Crystal record: Na2Fe3TaO8 (C2/m)

The starting structure is that of Li2Cr3NbO8 (Cm), with Cr replaced by Fe, Li replaced by Na, and Nb replaced by Ta.

Method
VASP relaxed the atoms and the lattice in PBE+U, with PBE PAW potentials (O, Na_pv, Fe_pv, Ta_pv), a 520 eV cutoff, Gaussian smearing of 0.05 eV, U = 5.3 eV on Fe d and 5×5×5 k-points along the computed cell's own vectors. r2SCAN was run once at that geometry, with no U, from the same starting spins. The spins are collinear and spin–orbit coupling is left out, so no moment has an orbital part. An atom's moment is the part within a sphere round it, so the atoms' moments needn't add up to the cell's. In a test, such moments on V to Ni lay typically 0.2 to 0.4 μB from measured ordered moments. In a test, a search of spin orders like the one below ended with antiparallel spins for three in four known antiferromagnets, and with parallel ones for seven in eight ferromagnets.

Computing times, on virtual CPUs of a shared Intel Xeon server
Method | k-points | Work | Runs | Total CPU time
PBE+U (VASP) | 5×5×5 | 1 cell of 14 atoms, relaxed | 8 | 1.7 h
r2SCAN (VASP) | 5×5×5 | 1 cell of 14 atoms, fixed geometry | 1 | 28 min
A total includes any relaxation, mostly from another method's geometry, and further runs for band edges, spin states, other properties or references, whose cells and meshes can differ.

The relaxed crystal lies within 0.1 Å of the higher symmetry R-3m. In a test of crystals so near a higher symmetry, about one in twenty had stopped over 1 meV per atom short of its minimum. The PBE+U formation energy is against the pure elements, each relaxed by the same method but with no U on Fe. It includes the fitted corrections of Wang et al. (2021) that the Materials Project uses: −0.687 eV for each O and −2.256 eV for each Fe. In a test on known compounds, such values lay typically 0.05 eV per atom from measured enthalpies, and over 0.18 in one case of ten. It doesn't show whether the crystal is stable against other compounds.

Results
Property | Method and value
Net spin moment of the 14-atom cell | PBE+U gives 5.00 μB, r2SCAN gives 5.00 μB
Formation energy | PBE+U gives −2.154 eV/atom
Volume | PBE+U gives 12.36 Å³ per atom

In PBE+U the state given has antiparallel spins that don't cancel, and a gap at the computed k-points. Its spins started with sizes of 5 μB on Fe. The crystal was first relaxed from a start with parallel spins, and two other patterns of signs were then tried at that geometry. The lower lay 21 meV per atom of Fe below the first state, so it was relaxed in its turn and is the one given. The first had parallel spins, with a net moment of 15.00 μB for this cell. An order that wasn't tried may lie lower. The relaxation kept the symmetry of the atoms and their starting spins. Any distortions of under 0.02 Å were then averaged out. The crystal started in the space group Cm and ended in C2/m. That change may belong to this one state at 0 K, and need not be seen in a sample.

Structure
The crystal is monoclinic, C2/m (No. 12), with a = 10.838 Å, b = 6.235 Å, c = 6.267 Å, β = 125.2°. These and the sites are of the conventional cell, and the computed one has 14 atoms.

Element | Site | Position | Spin moment in PBE+U (μB) | Spin moment in r2SCAN (μB)
O | 4i | 0.7253, 0, 0.1789 | 0.09 | 0.12
O | 4i | 0.2729, 0, 0.2461 | 0.16 | 0.20
O | 8j | 0.4867, 0.2139, 0.2468 | 0.00 | 0.01
Na | 4i | 0.1304, 0, 0.3901 | 0.00 | 0.00
Fe | 4e | 1/4, 1/4, 0 | 4.28 | 4.12
Fe | 2b | 0, 1/2, 0 | −4.27 | −4.08
Ta | 2d | 0, 1/2, 1/2 | 0.01 | 0.01